KBiHf2O6 (C2/m)

KBiHf2O6 was derived from KBiZr2O6 (C2/m; itself made from NaBiTi2O6 by substitution) by replacing Zr by Hf.

Method
PBE: plane-wave DFT (our DFT code), gave the structure
HSE06@PBE: hybrid DFT (GPAW), at the PBE geometry
MACE-MPA-0: machine-learned potential, relaxed for itself

Computing times, on virtual CPUs of a shared Intel Xeon (Granite Rapids) server
Method | k-points | One run
PBE (our DFT code) | 5×5×4 | 66 s on 1 CPU
r2SCAN+D3(BJ) (our DFT code) | 5×5×4 | 41 s on 1 CPU
HSE06@PBE (GPAW) | 3×3×3 | not given
MACE-MPA-0 | n/a | under 1 s on 1 CPU
One run is the wall time to compute the 10-atom cell from scratch, at fixed geometry with those k-points, plus any analysis of its bands, orbitals and charges, which differs between methods.

A machine-learned potential finds that this structure, once disturbed, distorts and gains at least 7 meV per atom. The HSE06@PBE k-mesh misses a band edge, which was reached by a step of 0.50 eV along the PBE bands. Spin-orbit coupling is left out of the properties listed below, though the crystal holds Bi.

Properties
Property | PBE | HSE06@PBE | MACE-MPA-0
Band gap (eV) | 3.05 | 4.12 | n/a
Formation energy (eV/atom) | −2.518 | n/a | −2.730
Volume per atom (Å³) | 18.60 | n/a | 18.61
Bulk modulus (GPa) | 80 | n/a | 96
Harmonic-mean electron mass (m_e) | 1.376 | n/a | n/a

In PBE the gap is indirect; the valence edge is mainly O p.

Stability
At 0 K, PBE finds a vibration that is very soft or unstable.

Structure
The crystal is monoclinic (C2/m). Its primitive cell in fractional coordinates:
a, b, c = 6.595, 6.595, 5.934 Å; α, β, γ = 110.96°, 110.96°, 51.75°
O 0.8659 0.8659 0.1999
O 0.1341 0.1341 0.8001
O 0.8954 0.385 0.321
O 0.615 0.1046 0.679
O 0.1046 0.615 0.679
O 0.385 0.8954 0.321
K 0.5 0.5 0.5
Hf 0.7755 0.7755 0.4025
Hf 0.2245 0.2245 0.5975
Bi 0 0 0